Relaxed structures: FeCo4In5

In FeCo4In5, every Co atom was replaced by Mn, Ni or Ru. Each began in the structure of FeCo4In5, and the atoms and the lattice relaxed within its symmetry.

FeRu4In5 (P4/mmm), held on the lattice of FeCo4In5, spin-polarized, relaxed in PBEsol (VASP):
{"group": "P4/mmm", "cell": {"a": 3.057, "c": 15.791}, "sites": [["Fe", "1a", 0, 0, 0], ["In", "1d", 0.5, 0.5, 0.5], ["In", "2h", 0.5, 0.5, 0.0955], ["In", "2h", 0.5, 0.5, 0.2971], ["Ru", "2g", 0, 0, 0.1945], ["Ru", "2g", 0, 0, 0.3986]]}
